Relaxed structures from a DFT study of Ag on Al's site in Al2O3 (R-3c)

They can include metastable forms and reference structures, such as a clean host or a free molecule. Learned potentials proposed many of the starting structures, and made any amorphous part.

A periodic cell (1 Ag, 75 Al and 114 O atoms, charge +1, atomic moments summing to 0.9 μB), relaxed in r2SCAN:
190
Lattice="7.1392 9.6176 4.3319 11.8987 -1.3739 -4.3319 -4.7595 10.9915 -4.3319" pbc="T T T"
O 7.932 8.039 -7.599
O 5.286 9.734 -7.623
O 8.147 11.126 -7.606
Ag 7.138 9.615 -6.728
Al 4.682 11.008 -6.286
Al 7.147 6.804 -6.25
Al 9.572 11.023 -6.248
O 8.788 4.237 -5.417
O 6.213 5.477 -5.411
O 10.976 5.5 -5.419
O 4.027 6.758 -5.415
O 8.795 6.759 -5.41
O 1.652 8.354 -5.418
O 11.181 8.352 -5.411
O 3.83 9.617 -5.412
O 1.648 10.878 -5.414
O 6.354 10.894 -5.38
O 11.194 10.887 -5.409
O 4.019 12.481 -5.417
O 8.794 12.481 -5.411
O 6.219 13.737 -5.419
O 10.977 13.74 -5.414
O 8.787 14.998 -5.419
O 6.426 8.266 -5.318
O 8.696 9.671 -5.281
Al 7.14 4.114 -4.565
Al 11.902 4.135 -4.579
Al 0.011 8.234 -4.577
Al 2.373 12.366 -4.569
Al 11.909 12.372 -4.567
Al 9.5 16.482 -4.579
Al 4.716 8.239 -4.546
Al 9.559 8.209 -4.538
Al 7.165 12.407 -4.55
Al 11.874 1.417 -4.121
Al 4.757 5.489 -4.09
Al 9.517 5.485 -4.088
Al -2.323 9.623 -4.122
Al 2.371 9.624 -4.09
Al 11.91 9.622 -4.087
Al 4.755 13.741 -4.096
Al 9.531 13.744 -4.089
Al 11.857 17.825 -4.121
Al 7.161 9.603 -4.001
O 8.015 0.015 -3.253
O 7.866 2.858 -3.252
O 12.626 2.873 -3.256
O 10.44 4.118 -3.253
O 3.108 5.388 -3.25
O 12.626 5.386 -3.253
O 0.731 6.981 -3.253
O -1.447 8.243 -3.254
O 0.726 9.508 -3.251
O 3.11 11.103 -3.251
O 5.685 12.355 -3.268
O 12.631 13.633 -3.251
O 10.249 15.227 -3.251
O 8.054 16.482 -3.253
O 10.223 17.738 -3.258
O 10.24 1.253 -3.247
O 5.682 4.121 -3.247
O 7.868 5.382 -3.248
O 5.487 6.978 -3.247
O 10.251 6.97 -3.243
O 3.298 8.248 -3.246
O 8.075 8.23 -3.218
O 12.82 8.242 -3.25
O 5.49 9.505 -3.239
O 10.265 9.5 -3.231
O -1.656 11.109 -3.234
O 7.868 11.111 -3.233
O 12.63 11.109 -3.247
O 0.923 12.367 -3.25
O 10.444 12.365 -3.249
O -1.629 13.644 -3.246
O 3.11 13.626 -3.25
O 7.874 13.63 -3.246
O 5.488 15.219 -3.25
O 15.013 15.221 -3.25
O 12.83 16.498 -3.239
Al 4.757 2.752 -2.409
Al 9.516 2.751 -2.41
Al 14.277 2.76 -2.412
Al -2.364 6.868 -2.409
Al 2.378 6.87 -2.407
Al 7.139 6.857 -2.391
Al 11.901 6.866 -2.404
Al 0.01 10.991 -2.402
Al 4.755 10.992 -2.401
Al 9.53 10.992 -2.396
Al 14.276 10.99 -2.411
Al 2.383 15.11 -2.41
Al 7.138 15.114 -2.407
Al 11.893 15.112 -2.406
Al 9.499 19.225 -2.413
Al 4.763 0.002 -1.933
Al 2.383 4.129 -1.933
Al 7.139 4.119 -1.924
Al 11.895 4.125 -1.93
Al 0.008 8.244 -1.928
Al 4.761 8.243 -1.91
Al 9.52 8.241 -1.902
Al 14.264 8.244 -1.937
Al 2.381 12.366 -1.925
Al 7.143 12.364 -1.911
Al 11.899 12.367 -1.923
Al 16.654 12.371 -1.934
Al -0.005 16.484 -1.934
Al 4.761 16.483 -1.929
Al 9.513 16.482 -1.93
O 4.037 1.486 -1.086
O 6.217 2.748 -1.083
O 1.459 2.759 -1.101
O -0.733 4.019 -1.088
O 4.032 4.013 -1.085
O 8.791 4.007 -1.085
O 1.652 5.611 -1.088
O 6.41 5.605 -1.081
O 11.165 5.604 -1.084
O 15.921 5.601 -1.086
O 3.839 6.869 -1.085
O 8.597 6.865 -1.072
O 13.35 6.867 -1.089
O 1.654 8.133 -1.087
O 6.411 8.132 -1.078
O 11.168 8.129 -1.078
O 15.909 8.128 -1.114
O 4.033 9.73 -1.083
O 8.788 9.73 -1.077
O 13.541 9.731 -1.09
O 1.463 10.991 -1.085
O 6.218 10.991 -1.082
O 10.977 10.993 -1.081
O 15.729 10.999 -1.091
O 4.034 12.257 -1.089
O 8.791 12.254 -1.079
O 13.547 12.255 -1.083
O 6.408 13.848 -1.088
O 1.655 13.853 -1.084
O 11.168 13.852 -1.085
O 3.837 15.115 -1.083
O 8.596 15.111 -1.086
O 1.645 16.371 -1.086
O 6.409 16.374 -1.085
O 4.031 17.973 -1.09
O 6.224 19.234 -1.086
Al 2.399 1.391 -0.267
Al 16.629 9.621 -0.279
Al 2.368 17.845 -0.274
Al 4.759 5.496 -0.243
Al 9.518 5.49 -0.24
Al 2.381 9.617 -0.245
Al 7.138 9.618 -0.234
Al 11.896 9.617 -0.243
Al 4.76 13.741 -0.244
Al 9.519 13.74 -0.243
Al 4.774 2.756 0.237
Al 2.378 6.871 0.236
Al 7.14 6.868 0.247
Al 11.894 6.866 0.238
Al 4.758 10.993 0.241
Al 9.519 10.995 0.245
Al 14.257 11.001 0.233
Al 2.382 15.105 0.236
Al 7.141 15.114 0.237
O 5.493 4.238 1.082
O 3.301 5.5 1.079
O 8.06 5.494 1.086
O 5.489 6.761 1.087
O 10.247 6.754 1.083
O 3.104 8.353 1.071
O 7.865 8.355 1.091
O 12.618 8.353 1.08
O 5.681 9.621 1.086
O 10.436 9.619 1.087
O 3.106 10.883 1.076
O 7.868 10.88 1.088
O 12.616 10.883 1.082
O 5.488 12.476 1.084
O 10.247 12.48 1.082
O 3.302 13.739 1.081
O 8.06 13.743 1.075
O 5.491 15.002 1.078
Al 4.75 8.249 1.911
Al 9.518 8.241 1.914
Al 7.143 12.37 1.913
Al 7.137 9.62 2.409
O 6.214 8.251 3.265
O 8.788 9.509 3.267
O 6.411 11.101 3.265

A periodic cell (1 Ag, 31 Al and 48 O atoms, charge +1, net moment 1 μB), relaxed in HSE06:
80
Lattice="-4.7595 -8.2436 0 -9.5189 0 0 -4.7595 -2.7479 -8.6638" pbc="T T T"
Al -7.171 -4.152 -8.451
Al -11.847 -4.115 -8.456
Al -14.282 -8.237 -8.434
Al -9.541 -8.211 -8.449
O -13.397 -9.603 -7.585
O -8.527 -9.511 -7.601
O -11.176 -8.364 -7.584
O -15.917 -8.338 -7.583
O -13.541 -6.753 -7.588
O -8.791 -6.75 -7.59
O -10.974 -5.498 -7.593
O -6.204 -5.485 -7.575
O -13.493 -4.301 -7.594
O -8.807 -4.241 -7.593
O -11.179 -2.63 -7.573
O -6.594 -2.631 -7.623
Al -11.881 -6.867 -6.746
Al -7.146 -6.86 -6.745
Al -9.525 -2.762 -6.742
Ag -4.757 -2.754 -6.715
Al -16.605 -9.586 -6.253
Al -11.974 -9.602 -6.294
Al -14.268 -5.565 -6.256
Al -9.515 -5.497 -6.265
O -14.986 -9.73 -5.41
O -10.289 -9.729 -5.406
O -12.632 -8.127 -5.42
O -7.861 -8.13 -5.417
O -15.201 -6.888 -5.412
O -10.436 -6.875 -5.424
O -12.621 -5.611 -5.415
O -7.863 -5.608 -5.42
O -10.237 -4.017 -5.414
O -8.06 -2.748 -5.414
O -5.464 -4.084 -5.342
O -12.725 -2.698 -5.29
Al -14.272 -8.248 -4.559
Al -9.489 -8.206 -4.562
Al -7.177 -4.126 -4.556
Al -11.859 -4.16 -4.547
Al -11.898 -6.88 -4.098
Al -7.126 -6.87 -4.093
Al -9.518 -2.743 -4.09
Al -4.734 -2.764 -4.002
O -10.969 -8.259 -3.274
O -8.784 -6.977 -3.258
O -11.162 -5.396 -3.253
O -6.405 -5.383 -3.25
O -6.21 -8.245 -3.248
O -13.544 -6.987 -3.248
O -8.594 -4.12 -3.249
O -3.82 -4.137 -3.231
O -11.155 -2.867 -3.23
O -6.405 -2.865 -3.248
O -8.788 -1.261 -3.245
O -4.033 -1.255 -3.249
Al -9.515 -5.499 -2.416
Al -4.752 -5.51 -2.409
Al -7.143 -1.377 -2.418
Al -2.373 -1.369 -2.415
Al -14.275 -8.246 -1.92
Al -9.519 -8.245 -1.932
Al -11.897 -4.126 -1.918
Al -7.138 -4.122 -1.922
O -12.622 -8.356 -1.076
O -7.88 -8.361 -1.113
O -10.246 -6.761 -1.098
O -5.486 -6.764 -1.074
O -12.82 -5.495 -1.091
O -8.066 -5.493 -1.091
O -10.248 -4.242 -1.087
O -5.488 -4.234 -1.088
O -7.868 -2.635 -1.09
O -3.111 -2.64 -1.087
O -10.441 -1.369 -1.07
O -5.679 -1.377 -1.095
Al -11.88 -6.861 -0.267
Al -7.16 -6.871 -0.278
Al -9.53 -2.762 -0.275
Al -4.76 -2.751 -0.243

A periodic cell (1 Ag, 31 Al and 48 O atoms, net moment 2 μB), relaxed in HSE06:
80
Lattice="-4.7595 -8.2436 0 -9.5189 0 0 -4.7595 -2.7479 -8.6638" pbc="T T T"
Al -14.276 -8.245 -8.426
Al -9.528 -8.209 -8.447
Al -11.859 -4.132 -8.447
Al -7.163 -4.15 -8.447
O -13.391 -9.605 -7.578
O -8.49 -9.456 -7.628
O -11.164 -8.364 -7.577
O -15.896 -8.328 -7.579
O -13.54 -6.798 -7.58
O -8.782 -6.741 -7.592
O -10.962 -5.511 -7.592
O -6.208 -5.49 -7.578
O -13.458 -4.407 -7.628
O -8.805 -4.237 -7.591
O -11.177 -2.634 -7.578
O -6.6 -2.627 -7.629
Ag -4.757 -2.75 -6.782
Al -11.89 -6.874 -6.743
Al -7.137 -6.864 -6.743
Al -9.522 -2.753 -6.743
Al -16.628 -9.59 -6.262
Al -11.935 -9.609 -6.262
Al -14.265 -5.536 -6.262
Al -9.517 -5.497 -6.264
O -14.994 -9.729 -5.411
O -12.634 -8.126 -5.41
O -7.865 -8.127 -5.411
O -15.201 -6.883 -5.41
O -10.438 -6.868 -5.417
O -12.619 -5.614 -5.41
O -7.869 -5.611 -5.417
O -10.243 -4.015 -5.417
O -8.066 -2.753 -5.41
O -10.329 -9.685 -5.318
O -5.484 -4.107 -5.319
O -12.737 -2.7 -5.319
Al -14.276 -8.245 -4.566
Al -9.51 -8.219 -4.559
Al -11.877 -4.141 -4.559
Al -7.163 -4.132 -4.559
Al -11.9 -6.873 -4.093
Al -7.133 -6.873 -4.093
Al -9.517 -2.746 -4.093
Al -4.758 -2.748 -4.074
O -8.79 -6.976 -3.256
O -11.162 -5.385 -3.256
O -8.598 -4.128 -3.256
O -10.983 -8.232 -3.23
O -6.212 -8.245 -3.247
O -13.548 -6.984 -3.247
O -6.415 -5.398 -3.231
O -3.824 -4.119 -3.243
O -11.152 -2.859 -3.231
O -6.41 -2.872 -3.242
O -8.789 -1.26 -3.248
O -4.037 -1.255 -3.243
Al -9.516 -5.497 -2.411
Al -4.747 -5.497 -2.416
Al -7.142 -1.384 -2.416
Al -2.382 -1.367 -2.415
Al -14.276 -8.245 -1.917
Al -9.526 -8.245 -1.931
Al -11.892 -4.116 -1.931
Al -7.132 -4.131 -1.931
O -12.629 -8.36 -1.07
O -7.883 -8.359 -1.115
O -10.245 -6.757 -1.09
O -5.483 -6.763 -1.07
O -12.811 -5.482 -1.115
O -8.062 -5.499 -1.09
O -10.242 -4.238 -1.091
O -5.482 -4.235 -1.087
O -7.857 -2.652 -1.116
O -3.109 -2.636 -1.087
O -10.438 -1.371 -1.07
O -5.68 -1.379 -1.087
Al -11.887 -6.851 -0.262
Al -7.159 -6.873 -0.262
Al -9.504 -2.768 -0.262
Al -4.757 -2.75 -0.242

A periodic cell (1 Ag, 31 Al and 48 O atoms, charge -1, net moment 1 μB), relaxed in HSE06:
80
Lattice="-4.7595 -8.2436 0 -9.5189 0 0 -4.7595 -2.7479 -8.6638" pbc="T T T"
Al -14.279 -8.228 -8.409
Al -9.516 -8.216 -8.424
Al -11.86 -4.131 -8.434
Al -7.184 -4.138 -8.427
O -13.435 -9.573 -7.559
O -8.435 -9.405 -7.619
O -11.164 -8.365 -7.571
O -15.874 -8.311 -7.565
O -13.54 -6.79 -7.567
O -8.781 -6.731 -7.578
O -10.968 -5.518 -7.58
O -6.213 -5.479 -7.565
O -13.446 -4.42 -7.629
O -8.835 -4.241 -7.58
O -11.179 -2.639 -7.563
O -6.741 -2.623 -7.627
Ag -4.766 -2.748 -6.902
Al -11.9 -6.881 -6.732
Al -7.127 -6.871 -6.732
Al -9.525 -2.737 -6.729
Al -11.924 -9.629 -6.261
Al -9.517 -5.494 -6.251
Al -16.66 -9.619 -6.227
Al -14.268 -5.5 -6.237
O -14.995 -9.73 -5.388
O -12.63 -8.129 -5.397
O -7.865 -8.116 -5.393
O -15.199 -6.877 -5.394
O -10.439 -6.868 -5.409
O -12.61 -5.615 -5.395
O -7.868 -5.609 -5.405
O -10.238 -4.017 -5.398
O -8.075 -2.753 -5.387
O -10.313 -9.687 -5.344
O -5.485 -4.126 -5.281
O -12.686 -2.691 -5.232
Al -14.277 -8.245 -4.562
Al -9.519 -8.236 -4.561
Al -7.141 -4.13 -4.551
Al -11.876 -4.125 -4.541
Al -11.9 -6.87 -4.084
Al -7.136 -6.872 -4.081
Al -4.736 -2.761 -4.144
Al -9.514 -2.746 -4.076
O -8.799 -6.974 -3.254
O -10.992 -8.232 -3.221
O -6.212 -8.246 -3.234
O -13.549 -6.983 -3.234
O -11.157 -5.384 -3.246
O -6.422 -5.413 -3.196
O -8.592 -4.132 -3.244
O -3.817 -4.121 -3.22
O -11.122 -2.861 -3.176
O -6.401 -2.872 -3.239
O -8.788 -1.257 -3.231
O -4.051 -1.253 -3.237
Al -9.516 -5.498 -2.399
Al -4.744 -5.491 -2.402
Al -7.138 -1.392 -2.41
Al -2.395 -1.367 -2.409
Al -14.277 -8.243 -1.9
Al -9.537 -8.246 -1.936
Al -11.892 -4.107 -1.92
Al -7.128 -4.134 -1.925
O -12.627 -8.354 -1.052
O -7.902 -8.356 -1.135
O -10.25 -6.754 -1.087
O -12.806 -5.476 -1.116
O -8.068 -5.496 -1.078
O -10.241 -4.236 -1.075
O -5.483 -4.237 -1.07
O -7.858 -2.656 -1.118
O -3.115 -2.632 -1.069
O -5.686 -1.379 -1.077
O -5.483 -6.768 -1.044
O -10.443 -1.361 -1.046
Al -7.186 -6.886 -0.244
Al -11.88 -6.831 -0.235
Al -9.502 -2.764 -0.244
Al -4.764 -2.751 -0.229

A periodic cell (1 Ag, 31 Al and 48 O atoms, charge +1, net moment 1 μB), relaxed in DD-RSH-CAM:
80
Lattice="-4.7595 -8.2436 0 -9.5189 0 0 -4.7595 -2.7479 -8.6638" pbc="T T T"
Al -7.17 -4.151 -8.451
Al -11.847 -4.112 -8.457
Al -14.283 -8.236 -8.432
Al -9.542 -8.214 -8.448
O -13.395 -9.603 -7.585
O -8.532 -9.523 -7.6
O -11.18 -8.363 -7.585
O -15.918 -8.34 -7.582
O -13.543 -6.748 -7.587
O -8.794 -6.749 -7.59
O -10.972 -5.495 -7.592
O -6.202 -5.487 -7.576
O -13.5 -4.285 -7.591
O -8.807 -4.243 -7.592
O -11.177 -2.626 -7.574
O -6.588 -2.629 -7.626
Al -11.881 -6.866 -6.746
Al -7.147 -6.86 -6.745
Al -9.524 -2.763 -6.742
Ag -4.755 -2.755 -6.707
Al -16.604 -9.585 -6.256
Al -11.975 -9.602 -6.3
Al -14.269 -5.567 -6.257
Al -9.515 -5.496 -6.265
O -14.986 -9.732 -5.41
O -10.28 -9.738 -5.419
O -12.63 -8.127 -5.422
O -7.859 -8.13 -5.416
O -15.202 -6.887 -5.412
O -10.438 -6.875 -5.423
O -12.622 -5.614 -5.415
O -7.861 -5.61 -5.419
O -5.461 -4.074 -5.351
O -10.236 -4.016 -5.413
O -8.062 -2.746 -5.414
O -12.73 -2.702 -5.294
Al -14.272 -8.249 -4.559
Al -9.488 -8.204 -4.561
Al -7.178 -4.125 -4.555
Al -11.857 -4.162 -4.546
Al -11.898 -6.882 -4.098
Al -7.125 -6.87 -4.092
Al -9.518 -2.742 -4.089
Al -4.732 -2.766 -3.995
O -10.965 -8.26 -3.275
O -8.785 -6.979 -3.257
O -11.164 -5.394 -3.253
O -6.407 -5.379 -3.251
O -6.207 -8.245 -3.249
O -13.545 -6.99 -3.248
O -8.591 -4.12 -3.25
O -3.818 -4.137 -3.229
O -11.157 -2.87 -3.231
O -6.404 -2.867 -3.247
O -8.788 -1.259 -3.246
O -4.035 -1.254 -3.249
Al -9.515 -5.499 -2.415
Al -4.752 -5.511 -2.408
Al -7.143 -1.377 -2.418
Al -2.373 -1.369 -2.415
Al -14.275 -8.246 -1.92
Al -9.52 -8.245 -1.93
Al -11.897 -4.126 -1.917
Al -7.138 -4.123 -1.92
O -12.619 -8.357 -1.079
O -7.879 -8.364 -1.114
O -10.246 -6.758 -1.098
O -5.486 -6.761 -1.077
O -12.823 -5.495 -1.09
O -8.069 -5.494 -1.09
O -10.247 -4.244 -1.086
O -5.487 -4.236 -1.087
O -7.867 -2.632 -1.088
O -3.11 -2.636 -1.086
O -10.443 -1.372 -1.073
O -5.682 -1.378 -1.094
Al -11.882 -6.861 -0.265
Al -7.159 -6.872 -0.278
Al -9.531 -2.761 -0.274
Al -4.76 -2.751 -0.241

A periodic cell (1 Ag, 31 Al and 48 O atoms, net moment 2 μB), relaxed in DD-RSH-CAM:
80
Lattice="-4.7595 -8.2436 0 -9.5189 0 0 -4.7595 -2.7479 -8.6638" pbc="T T T"
Al -14.276 -8.245 -8.424
Al -9.527 -8.211 -8.447
Al -11.861 -4.131 -8.448
Al -7.161 -4.148 -8.447
O -13.388 -9.605 -7.578
O -8.493 -9.466 -7.632
O -11.166 -8.364 -7.577
O -15.897 -8.33 -7.578
O -13.541 -6.796 -7.579
O -8.784 -6.74 -7.591
O -10.96 -5.509 -7.591
O -6.206 -5.492 -7.578
O -13.465 -4.399 -7.631
O -8.804 -4.239 -7.59
O -11.176 -2.632 -7.578
O -6.59 -2.625 -7.632
Ag -4.756 -2.75 -6.771
Al -11.89 -6.874 -6.742
Al -7.138 -6.864 -6.743
Al -9.522 -2.753 -6.742
Al -16.627 -9.59 -6.264
Al -11.935 -9.608 -6.264
Al -14.266 -5.537 -6.264
Al -9.517 -5.497 -6.264
O -14.993 -9.731 -5.411
O -12.633 -8.124 -5.411
O -7.863 -8.127 -5.411
O -15.203 -6.882 -5.41
O -10.441 -6.868 -5.416
O -12.619 -5.616 -5.41
O -7.867 -5.613 -5.416
O -10.242 -4.013 -5.416
O -8.068 -2.752 -5.41
O -10.322 -9.688 -5.325
O -5.485 -4.1 -5.326
O -12.744 -2.705 -5.326
Al -14.276 -8.245 -4.566
Al -9.511 -8.219 -4.559
Al -11.876 -4.141 -4.558
Al -7.163 -4.132 -4.558
Al -11.9 -6.873 -4.093
Al -7.133 -6.873 -4.093
Al -9.517 -2.746 -4.093
Al -4.758 -2.748 -4.068
O -8.792 -6.978 -3.256
O -11.163 -5.382 -3.256
O -8.595 -4.129 -3.256
O -10.98 -8.234 -3.231
O -6.21 -8.245 -3.248
O -13.55 -6.986 -3.247
O -6.415 -5.395 -3.232
O -3.821 -4.119 -3.243
O -11.155 -2.861 -3.232
O -6.411 -2.874 -3.242
O -8.79 -1.258 -3.248
O -4.038 -1.253 -3.242
Al -9.517 -5.497 -2.409
Al -4.746 -5.497 -2.415
Al -7.142 -1.385 -2.414
Al -2.383 -1.366 -2.414
Al -14.276 -8.245 -1.918
Al -9.527 -8.245 -1.931
Al -11.891 -4.115 -1.931
Al -7.132 -4.132 -1.931
O -12.627 -8.362 -1.072
O -7.883 -8.361 -1.115
O -10.246 -6.755 -1.089
O -5.482 -6.761 -1.073
O -12.813 -5.481 -1.115
O -8.064 -5.5 -1.089
O -10.24 -4.239 -1.09
O -5.48 -4.238 -1.086
O -7.855 -2.652 -1.116
O -3.108 -2.633 -1.086
O -10.441 -1.372 -1.072
O -5.683 -1.38 -1.085
Al -11.889 -6.851 -0.26
Al -7.158 -6.875 -0.26
Al -9.503 -2.766 -0.261
Al -4.757 -2.75 -0.239

A periodic cell (1 Ag, 31 Al and 48 O atoms, charge -1, net moment 1 μB), relaxed in DD-RSH-CAM:
80
Lattice="-4.7595 -8.2436 0 -9.5189 0 0 -4.7595 -2.7479 -8.6638" pbc="T T T"
Al -14.282 -8.226 -8.407
Al -9.517 -8.218 -8.426
Al -11.861 -4.13 -8.436
Al -7.184 -4.135 -8.428
O -13.438 -9.57 -7.558
O -8.437 -9.413 -7.629
O -11.169 -8.362 -7.571
O -15.877 -8.31 -7.565
O -13.54 -6.79 -7.566
O -8.784 -6.732 -7.577
O -10.966 -5.516 -7.581
O -6.211 -5.482 -7.564
O -13.448 -4.418 -7.638
O -8.833 -4.244 -7.579
O -11.176 -2.636 -7.561
O -6.739 -2.618 -7.638
Ag -4.765 -2.752 -6.886
Al -11.898 -6.878 -6.73
Al -7.129 -6.869 -6.73
Al -9.524 -2.739 -6.728
Al -11.923 -9.629 -6.265
Al -9.517 -5.494 -6.252
Al -16.66 -9.621 -6.228
Al -14.269 -5.503 -6.237
O -14.994 -9.731 -5.389
O -12.63 -8.128 -5.399
O -7.862 -8.117 -5.395
O -15.201 -6.879 -5.393
O -10.44 -6.869 -5.407
O -12.613 -5.616 -5.394
O -7.867 -5.61 -5.403
O -10.236 -4.016 -5.396
O -8.076 -2.751 -5.388
O -10.308 -9.687 -5.347
O -5.487 -4.121 -5.284
O -12.683 -2.696 -5.228
Al -14.276 -8.246 -4.56
Al -9.519 -8.238 -4.561
Al -11.872 -4.126 -4.538
Al -7.14 -4.13 -4.55
Al -11.9 -6.869 -4.086
Al -7.138 -6.872 -4.082
Al -4.734 -2.76 -4.14
Al -9.512 -2.746 -4.078
O -8.801 -6.974 -3.253
O -10.989 -8.233 -3.222
O -6.21 -8.245 -3.236
O -13.55 -6.984 -3.235
O -11.156 -5.382 -3.245
O -6.419 -5.409 -3.198
O -8.59 -4.133 -3.243
O -3.814 -4.121 -3.219
O -11.125 -2.86 -3.176
O -6.403 -2.875 -3.239
O -8.788 -1.255 -3.232
O -4.052 -1.249 -3.237
Al -9.516 -5.497 -2.395
Al -4.74 -5.491 -2.4
Al -7.138 -1.395 -2.408
Al -2.395 -1.363 -2.408
Al -14.277 -8.244 -1.902
Al -9.539 -8.246 -1.938
Al -11.891 -4.106 -1.92
Al -7.129 -4.137 -1.927
O -12.627 -8.358 -1.057
O -7.905 -8.358 -1.137
O -10.253 -6.753 -1.087
O -12.807 -5.472 -1.115
O -8.069 -5.5 -1.077
O -10.239 -4.235 -1.073
O -5.481 -4.239 -1.07
O -7.854 -2.658 -1.118
O -3.115 -2.627 -1.068
O -5.689 -1.381 -1.076
O -5.482 -6.767 -1.049
O -10.445 -1.361 -1.05
Al -7.185 -6.889 -0.242
Al -11.884 -6.832 -0.232
Al -9.5 -2.76 -0.242
Al -4.764 -2.752 -0.225

A periodic cell (1 Ag, 31 Al and 48 O atoms, charge -4), relaxed in DD-RSH-CAM:
80
Lattice="-4.7595 -8.2436 0 -9.5189 0 0 -4.7595 -2.7479 -8.6638" pbc="T T T"
Al -14.282 -8.234 -8.447
Al -9.509 -8.177 -8.446
Al -11.839 -4.143 -8.408
Al -7.088 -4.086 -8.385
O -13.528 -9.515 -7.569
O -8.374 -9.27 -7.627
O -11.161 -8.361 -7.566
O -15.844 -8.273 -7.601
O -13.533 -6.864 -7.601
O -8.762 -6.713 -7.583
O -10.939 -5.545 -7.582
O -6.196 -5.505 -7.572
O -13.338 -4.597 -7.62
O -8.854 -4.268 -7.594
O -11.165 -2.632 -7.567
O -7.088 -2.637 -7.38
Ag -4.885 -2.733 -7.162
Al -11.923 -6.884 -6.746
Al -7.109 -6.883 -6.737
Al -9.479 -2.713 -6.739
Al -9.518 -5.496 -6.279
Al -16.692 -9.636 -6.242
Al -14.269 -5.446 -6.244
Al -11.909 -9.629 -6.136
O -15.026 -9.73 -5.396
O -12.625 -8.118 -5.403
O -7.882 -8.105 -5.415
O -15.204 -6.862 -5.411
O -10.43 -6.871 -5.41
O -12.588 -5.61 -5.428
O -7.876 -5.606 -5.414
O -10.25 -4.027 -5.426
O -5.507 -4.125 -5.261
O -8.126 -2.77 -5.312
O -12.735 -2.709 -5.295
O -10.346 -9.651 -5.236
Al -11.887 -4.111 -4.579
Al -9.52 -8.237 -4.544
Al -7.146 -4.135 -4.537
Al -14.282 -8.241 -4.401
Al -4.76 -2.749 -4.22
Al -11.893 -6.859 -4.11
Al -7.133 -6.878 -4.107
Al -9.518 -2.743 -4.089
O -13.506 -6.901 -3.362
O -6.292 -8.247 -3.319
O -8.799 -6.978 -3.258
O -11.138 -5.379 -3.273
O -3.813 -4.112 -3.256
O -11.156 -2.895 -3.256
O -8.741 -1.306 -3.336
O -10.988 -8.21 -3.194
O -6.43 -5.393 -3.228
O -8.599 -4.155 -3.241
O -6.404 -2.872 -3.231
O -4.036 -1.253 -3.232
Al -4.701 -5.531 -2.477
Al -9.505 -5.508 -2.405
Al -7.209 -1.373 -2.429
Al -2.341 -1.357 -2.442
Al -11.88 -4.086 -1.958
Al -9.527 -8.267 -1.936
Al -7.086 -4.146 -1.933
O -5.471 -6.56 -1.166
O -12.759 -5.452 -1.159
O -10.4 -1.63 -1.246
O -7.876 -8.368 -1.12
O -10.243 -6.765 -1.107
O -8.044 -5.522 -1.087
O -10.222 -4.274 -1.105
O -5.458 -4.171 -1.067
O -7.827 -2.678 -1.145
O -3.102 -2.634 -1.084
O -5.678 -1.369 -1.065
O -12.595 -8.352 -1.038
Al -14.422 -8.255 -0.948
Al -11.859 -6.785 -0.219
Al -9.439 -2.838 -0.233
Al -4.725 -2.723 -0.236
Al -7.167 -6.912 -0.132

A periodic cell (32 Al and 48 O atoms), relaxed in HSE06:
80
Lattice="-4.7595 -8.2436 0 -9.5189 0 0 -4.7595 -2.7479 -8.6638" pbc="T T T"
Al -14.278 -8.244 -8.422
Al -9.519 -8.244 -8.422
Al -11.899 -4.122 -8.422
Al -7.139 -4.122 -8.422
O -13.357 -9.618 -7.581
O -8.597 -9.618 -7.581
O -15.929 -8.355 -7.581
O -11.17 -8.355 -7.581
O -13.549 -6.759 -7.581
O -8.79 -6.759 -7.581
O -10.977 -5.496 -7.581
O -6.218 -5.496 -7.581
O -13.549 -4.233 -7.581
O -8.79 -4.233 -7.581
O -11.17 -2.637 -7.581
O -6.41 -2.637 -7.581
Al -11.899 -6.87 -6.74
Al -7.139 -6.87 -6.74
Al -9.519 -2.748 -6.74
Al -4.759 -2.748 -6.74
Al -16.658 -9.618 -6.256
Al -11.899 -9.618 -6.256
Al -14.278 -5.496 -6.256
Al -9.519 -5.496 -6.256
O -15.007 -9.729 -5.415
O -10.248 -9.729 -5.415
O -12.628 -8.133 -5.415
O -7.868 -8.133 -5.415
O -15.2 -6.87 -5.415
O -10.441 -6.87 -5.415
O -12.628 -5.607 -5.415
O -7.868 -5.607 -5.415
O -10.248 -4.011 -5.415
O -5.489 -4.011 -5.415
O -12.82 -2.748 -5.415
O -8.061 -2.748 -5.415
Al -14.278 -8.244 -4.574
Al -9.519 -8.244 -4.574
Al -11.899 -4.122 -4.574
Al -7.139 -4.122 -4.574
Al -11.899 -6.87 -4.09
Al -7.139 -6.87 -4.09
Al -9.519 -2.748 -4.09
Al -4.759 -2.748 -4.09
O -10.977 -8.244 -3.249
O -6.218 -8.244 -3.249
O -13.549 -6.981 -3.249
O -8.79 -6.981 -3.249
O -11.17 -5.385 -3.249
O -6.41 -5.385 -3.249
O -8.597 -4.122 -3.249
O -3.838 -4.122 -3.249
O -11.17 -2.859 -3.249
O -6.41 -2.859 -3.249
O -8.79 -1.263 -3.249
O -4.03 -1.263 -3.249
Al -9.519 -5.496 -2.408
Al -4.76 -5.496 -2.408
Al -7.139 -1.374 -2.408
Al -2.38 -1.374 -2.408
Al -14.278 -8.244 -1.924
Al -9.519 -8.244 -1.924
Al -11.899 -4.122 -1.924
Al -7.139 -4.122 -1.924
O -12.628 -8.355 -1.083
O -7.868 -8.355 -1.083
O -10.248 -6.759 -1.083
O -5.489 -6.759 -1.083
O -12.82 -5.496 -1.083
O -8.061 -5.496 -1.083
O -10.248 -4.233 -1.083
O -5.489 -4.233 -1.083
O -7.868 -2.637 -1.083
O -3.109 -2.637 -1.083
O -10.441 -1.374 -1.083
O -5.681 -1.374 -1.083
Al -11.899 -6.87 -0.242
Al -7.139 -6.87 -0.242
Al -9.519 -2.748 -0.242
Al -4.759 -2.748 -0.242
